Relaxed structures: InGaAsSb

In InGaAsSb, every As atom was replaced by N or P. Each began in the structure of InGaAsSb, and the atoms and the lattice relaxed within its symmetry.

InGaAsSb (Pmn21), relaxed in r2SCAN:
{"group": "Pmn2_1", "cell": {"a": 4.307, "b": 8.72, "c": 6.071}, "sites": [["As", "2a", 0, 0.6032, 0.2654], ["Ga", "2a", 0, 0.395, 0.9879], ["In", "2a", 0, 0.8532, 0.018], ["Sb", "2a", 0, 0.1415, 0.2287]]}

InGaNSb (Pmn21), relaxed in r2SCAN:
{"group": "Pmn2_1", "cell": {"a": 3.218, "b": 9.119, "c": 5.329}, "sites": [["Ga", "2a", 0, 0.4436, 0.9509], ["In", "2a", 0, 0.8204, 0.148], ["N", "2a", 0, 0.5689, 0.2432], ["Sb", "2a", 0, 0.1636, 0.1579]]}

InGaNSb (Pmn21), relaxed in PBEsol:
{"group": "Pmn2_1", "cell": {"a": 3.203, "b": 9.029, "c": 5.327}, "sites": [["Ga", "2a", 0, 0.4442, 0.9483], ["In", "2a", 0, 0.8234, 0.1504], ["N", "2a", 0, 0.5702, 0.2408], ["Sb", "2a", 0, 0.1636, 0.1606]]}

InGaPSb (Pmn21), relaxed in r2SCAN:
{"group": "Pmn2_1", "cell": {"a": 4.213, "b": 8.6, "c": 5.939}, "sites": [["Ga", "2a", 0, 0.401, 0.9814], ["In", "2a", 0, 0.8465, 0.0276], ["P", "2a", 0, 0.598, 0.2648], ["Sb", "2a", 0, 0.1436, 0.2262]]}

InGaPSb (Pmn21), held on the lattice of InGaAsSb, relaxed in r2SCAN:
{"group": "Pmn2_1", "cell": {"a": 4.307, "b": 8.731, "c": 6.068}, "sites": [["Ga", "2a", 0, 0.4008, 0.9833], ["In", "2a", 0, 0.8469, 0.0245], ["P", "2a", 0, 0.5994, 0.2636], ["Sb", "2a", 0, 0.1434, 0.2286]]}
